Relaxed structures: GeSi3C3Sn

Biaxial strain was applied to GeSi3C3Sn in the (010) plane. Positive strain is tensile. Indices refer to the conventional cell of the ordered crystal (Cm). The atoms and the rest of the lattice relaxed, so that the only stress is the imposed one.

GeSi3C3Sn (Cm), relaxed in r2SCAN (VASP):
{"group": "Cm", "cell": {"a": 6.788, "b": 6.871, "c": 5.767, "beta": 124.54}, "sites": [["C", "2a", 0.0382, 0.5, 0.0245], ["C", "4b", 0.4866, 0.2266, 0.4827], ["Ge", "2a", 0.4861, 0.5, 0.0162], ["Si", "2a", 0.0842, 0.5, 0.7231], ["Si", "4b", 0.1356, 0.28, 0.2698], ["Sn", "2a", 0.1471, 0, 0.7312]]}

GeSi3C3Sn (Cm), -0.5% biaxial strain in the (010) plane, relaxed in r2SCAN (VASP):
{"group": "Cm", "cell": {"a": 6.755, "b": 6.886, "c": 5.739, "beta": 124.54}, "sites": [["C", "2a", 0.0385, 0.5, 0.0251], ["C", "4b", 0.4864, 0.2265, 0.4827], ["Ge", "2a", 0.4868, 0.5, 0.0171], ["Si", "2a", 0.0841, 0.5, 0.7228], ["Si", "4b", 0.1356, 0.2801, 0.2698], ["Sn", "2a", 0.1467, 0, 0.7301]]}

GeSi3C3Sn (Cm), -0.5% biaxial strain in the (010) plane, relaxed in PBEsol (Quantum ESPRESSO):
{"group": "Cm", "cell": {"a": 6.741, "b": 6.884, "c": 5.718, "beta": 124.6}, "sites": [["C", "2a", 0.0389, 0.5, 0.0252], ["C", "4b", 0.486, 0.2267, 0.4823], ["Ge", "2a", 0.4868, 0.5, 0.0179], ["Si", "2a", 0.0823, 0.5, 0.7213], ["Si", "4b", 0.1364, 0.2811, 0.2711], ["Sn", "2a", 0.1472, 0, 0.729]]}

GeSi3C3Sn (Cm), +0.5% biaxial strain in the (010) plane, relaxed in r2SCAN (VASP):
{"group": "Cm", "cell": {"a": 6.822, "b": 6.857, "c": 5.796, "beta": 124.54}, "sites": [["C", "2a", 0.0379, 0.5, 0.0239], ["C", "4b", 0.4867, 0.2267, 0.4827], ["Ge", "2a", 0.4855, 0.5, 0.0152], ["Si", "2a", 0.0844, 0.5, 0.7234], ["Si", "4b", 0.1357, 0.2799, 0.2699], ["Sn", "2a", 0.1474, 0, 0.7323]]}

GeSi3C3Sn (Cm), +0.5% biaxial strain in the (010) plane, relaxed in PBEsol (Quantum ESPRESSO):
{"group": "Cm", "cell": {"a": 6.809, "b": 6.85, "c": 5.775, "beta": 124.6}, "sites": [["C", "2a", 0.0382, 0.5, 0.0239], ["C", "4b", 0.4862, 0.227, 0.4822], ["Ge", "2a", 0.4854, 0.5, 0.0157], ["Si", "2a", 0.0826, 0.5, 0.722], ["Si", "4b", 0.1366, 0.2808, 0.2713], ["Sn", "2a", 0.1481, 0, 0.7315]]}

GeSi3C3Sn (Cm), +1% biaxial strain in the (010) plane, relaxed in r2SCAN (VASP):
{"group": "Cm", "cell": {"a": 6.856, "b": 6.844, "c": 5.825, "beta": 124.54}, "sites": [["C", "2a", 0.4624, 0, 0.9767], ["C", "4b", 0.0131, 0.2732, 0.5172], ["Ge", "2a", 0.015, 0, 0.9856], ["Si", "2a", 0.4155, 0, 0.2763], ["Si", "4b", 0.3643, 0.2202, 0.7301], ["Sn", "2a", 0.3523, 0.5, 0.2667]]}

GeSi3C3Sn (Cm), +1% biaxial strain in the (010) plane, relaxed in PBEsol (Quantum ESPRESSO):
{"group": "Cm", "cell": {"a": 6.843, "b": 6.835, "c": 5.804, "beta": 124.6}, "sites": [["C", "2a", 0.4621, 0, 0.9767], ["C", "4b", 0.0137, 0.2729, 0.5178], ["Ge", "2a", 0.0152, 0, 0.9853], ["Si", "2a", 0.4173, 0, 0.2776], ["Si", "4b", 0.3633, 0.2193, 0.7286], ["Sn", "2a", 0.3515, 0.5, 0.2674]]}

GeSi3C3Sn (Cm), +1% biaxial strain in the (010) plane, other dimensions held, relaxed in r2SCAN (VASP):
{"group": "Cm", "cell": {"a": 6.856, "b": 6.871, "c": 5.825, "beta": 124.54}, "sites": [["C", "2a", 0.0376, 0.5, 0.0236], ["C", "4b", 0.487, 0.2267, 0.4829], ["Ge", "2a", 0.4853, 0.5, 0.0148], ["Si", "2a", 0.0846, 0.5, 0.7237], ["Si", "4b", 0.1356, 0.2798, 0.2697], ["Sn", "2a", 0.1474, 0, 0.7328]]}

GeSi3C3Sn (Cm), +1% biaxial strain in the (010) plane, other dimensions held, relaxed in PBEsol (Quantum ESPRESSO):
{"group": "Cm", "cell": {"a": 6.843, "b": 6.867, "c": 5.804, "beta": 124.6}, "sites": [["C", "2a", 0.038, 0.5, 0.0236], ["C", "4b", 0.4864, 0.227, 0.4823], ["Ge", "2a", 0.4852, 0.5, 0.0153], ["Si", "2a", 0.0828, 0.5, 0.7223], ["Si", "4b", 0.1366, 0.2807, 0.2711], ["Sn", "2a", 0.1481, 0, 0.732]]}
